Relaxed structures: Cs2PdBi2

In Cs2PdBi2, every Pd atom was replaced by Ni or Pt. Each began in the structure of Cs2PdBi2, and the atoms and the lattice relaxed within its symmetry.

Cs2PdBi2 (Cmcm), relaxed in HSE06 (VASP):
{"group": "Cmcm", "cell": {"a": 7.889, "b": 15.276, "c": 7.041}, "sites": [["Bi", "8g", 0.186, 0.1, 0.25], ["Cs", "4c", 0, 0.1954, 0.75], ["Cs", "4c", 0, 0.3956, 0.25], ["Pd", "4a", 0, 0, 0]]}

Cs2PdBi2 (Cmcm), relaxed in PBEsol (VASP):
{"group": "Cmcm", "cell": {"a": 7.597, "b": 15.127, "c": 6.891}, "sites": [["Bi", "8g", 0.1949, 0.1009, 0.25], ["Cs", "4c", 0, 0.1937, 0.75], ["Cs", "4c", 0, 0.3943, 0.25], ["Pd", "4a", 0, 0, 0]]}

Cs2PdBi2 (Cmcm), relaxed in r2SCAN (VASP):
{"group": "Cmcm", "cell": {"a": 7.797, "b": 15.289, "c": 7.028}, "sites": [["Bi", "8g", 0.1896, 0.1003, 0.25], ["Cs", "4c", 0, 0.1942, 0.75], ["Cs", "4c", 0, 0.3944, 0.25], ["Pd", "4a", 0, 0, 0]]}

Cs2NiBi2 (Cmcm), relaxed in PBEsol (VASP):
{"group": "Cmcm", "cell": {"a": 7.718, "b": 14.615, "c": 6.684}, "sites": [["Bi", "8g", 0.192, 0.0907, 0.25], ["Cs", "4c", 0, 0.1948, 0.75], ["Cs", "4c", 0, 0.3836, 0.25], ["Ni", "4a", 0, 0, 0]]}

Cs2PtBi2 (Cmcm), unstable to distortion according to a learned potential, relaxed in PBEsol (VASP):
{"group": "Cmcm", "cell": {"a": 7.493, "b": 15.062, "c": 7.022}, "sites": [["Bi", "8g", 0.1989, 0.0988, 0.25], ["Cs", "4c", 0, 0.1912, 0.75], ["Cs", "4c", 0, 0.393, 0.25], ["Pt", "4a", 0, 0, 0]]}

Cs2NiBi2 (Cmcm), held on the lattice of Cs2PdBi2, relaxed in HSE06 (VASP):
{"group": "Cmcm", "cell": {"a": 7.882, "b": 15.296, "c": 7.037}, "sites": [["Bi", "8g", 0.1857, 0.0867, 0.25], ["Cs", "4c", 0, 0.1922, 0.75], ["Cs", "4c", 0, 0.3893, 0.25], ["Ni", "4a", 0, 0, 0]]}

Cs2NiBi2 (Cmcm), held on the lattice of Cs2PdBi2, relaxed in PBEsol (VASP):
{"group": "Cmcm", "cell": {"a": 7.597, "b": 15.128, "c": 6.891}, "sites": [["Bi", "8g", 0.1943, 0.0865, 0.25], ["Cs", "4c", 0, 0.1907, 0.75], ["Cs", "4c", 0, 0.3863, 0.25], ["Ni", "4a", 0, 0, 0]]}

Cs2NiBi2 (Cmcm), held on the lattice of Cs2PdBi2, relaxed in r2SCAN (VASP):
{"group": "Cmcm", "cell": {"a": 7.798, "b": 15.285, "c": 7.028}, "sites": [["Bi", "8g", 0.189, 0.086, 0.25], ["Cs", "4c", 0, 0.1915, 0.75], ["Cs", "4c", 0, 0.3867, 0.25], ["Ni", "4a", 0, 0, 0]]}
